Relaxed structures: Si4CGe3

In Si4CGe3, a fraction x of the Si atoms was replaced by Sn. Every composition used one cell of 8 atoms with 4 of these sites, and the atoms and the lattice relaxed.

SnSi3CGe3 (Pm), relaxed in r2SCAN:
{"group": "Pm", "cell": {"a": 6.669, "b": 3.818, "c": 6.72, "beta": 109.67}, "sites": [["C", "1a", 0.3944, 0, 0.6396], ["Ge", "1b", 0.2755, 0.5, 0.7305], ["Ge", "1b", 0.3897, 0.5, 0.1126], ["Ge", "1b", 0.8664, 0.5, 0.6254], ["Si", "1a", 0.707, 0, 0.739], ["Si", "1a", 0.8545, 0, 0.1148], ["Si", "1b", 0.7543, 0.5, 0.252], ["Sn", "1a", 0.2582, 0, 0.286]]}

SnSi3CGe3 (Pm), relaxed in PBEsol:
{"group": "Pm", "cell": {"a": 6.659, "b": 3.787, "c": 6.725, "beta": 109.68}, "sites": [["C", "1a", 0.3933, 0, 0.6394], ["Ge", "1b", 0.2772, 0.5, 0.7274], ["Ge", "1b", 0.3903, 0.5, 0.1099], ["Ge", "1b", 0.8686, 0.5, 0.6284], ["Si", "1a", 0.705, 0, 0.7387], ["Si", "1a", 0.8529, 0, 0.1134], ["Si", "1b", 0.7558, 0.5, 0.2553], ["Sn", "1a", 0.2569, 0, 0.2875]]}

SnSi3CGe3 (Pm), relaxed in HSE06:
{"group": "Pm", "cell": {"a": 6.66, "b": 3.811, "c": 6.716, "beta": 109.65}, "sites": [["C", "1a", 0.3929, 0, 0.6394], ["Ge", "1b", 0.2754, 0.5, 0.7312], ["Ge", "1b", 0.3903, 0.5, 0.114], ["Ge", "1b", 0.8659, 0.5, 0.6246], ["Si", "1a", 0.7059, 0, 0.7385], ["Si", "1a", 0.8554, 0, 0.1144], ["Si", "1b", 0.7552, 0.5, 0.2512], ["Sn", "1a", 0.259, 0, 0.2867]]}

Sn2Si2CGe3 (Amm2), relaxed in r2SCAN:
{"group": "Amm2", "cell": {"a": 3.901, "b": 7.935, "c": 11.297}, "sites": [["C", "2a", 0, 0, 0.3697], ["Ge", "2b", 0.5, 0, 0.2718], ["Ge", "4e", 0.5, 0.2492, 0.637], ["Si", "2a", 0, 0, 0.8627], ["Si", "2b", 0.5, 0, 0.7493], ["Sn", "4d", 0, 0.2292, 0.4863]]}

Sn2Si2CGe3 (Amm2), relaxed in PBEsol:
{"group": "Amm2", "cell": {"a": 3.868, "b": 7.929, "c": 11.301}, "sites": [["C", "2a", 0, 0, 0.3691], ["Ge", "2b", 0.5, 0, 0.2744], ["Ge", "4e", 0.5, 0.249, 0.1377], ["Si", "2a", 0, 0, 0.8626], ["Si", "2b", 0.5, 0, 0.7481], ["Sn", "4d", 0, 0.2285, 0.4851]]}

Sn2Si2CGe3 (Amm2), relaxed in HSE06:
{"group": "Amm2", "cell": {"a": 3.895, "b": 7.933, "c": 11.27}, "sites": [["C", "2a", 0, 0, 0.3695], ["Ge", "2b", 0.5, 0, 0.2713], ["Ge", "4e", 0.5, 0.2483, 0.6366], ["Si", "2a", 0, 0, 0.8635], ["Si", "2b", 0.5, 0, 0.7501], ["Sn", "4d", 0, 0.2284, 0.4861]]}

Sn3SiCGe3 (Amm2), relaxed in PBEsol:
{"group": "Amm2", "cell": {"a": 4.044, "b": 8.137, "c": 11.424}, "sites": [["C", "2a", 0, 0, 0.3704], ["Ge", "2b", 0.5, 0, 0.2782], ["Ge", "4e", 0.5, 0.2303, 0.1296], ["Si", "2a", 0, 0, 0.8751], ["Sn", "2b", 0.5, 0, 0.7442], ["Sn", "4d", 0, 0.2264, 0.4865]]}

Sn3SiCGe3 (Amm2), relaxed in HSE06:
{"group": "Amm2", "cell": {"a": 4.047, "b": 8.149, "c": 11.498}, "sites": [["C", "2a", 0, 0, 0.3712], ["Ge", "2b", 0.5, 0, 0.2726], ["Ge", "4e", 0.5, 0.2359, 0.1293], ["Si", "2a", 0, 0, 0.8763], ["Sn", "2b", 0.5, 0, 0.7477], ["Sn", "4d", 0, 0.2271, 0.4868]]}
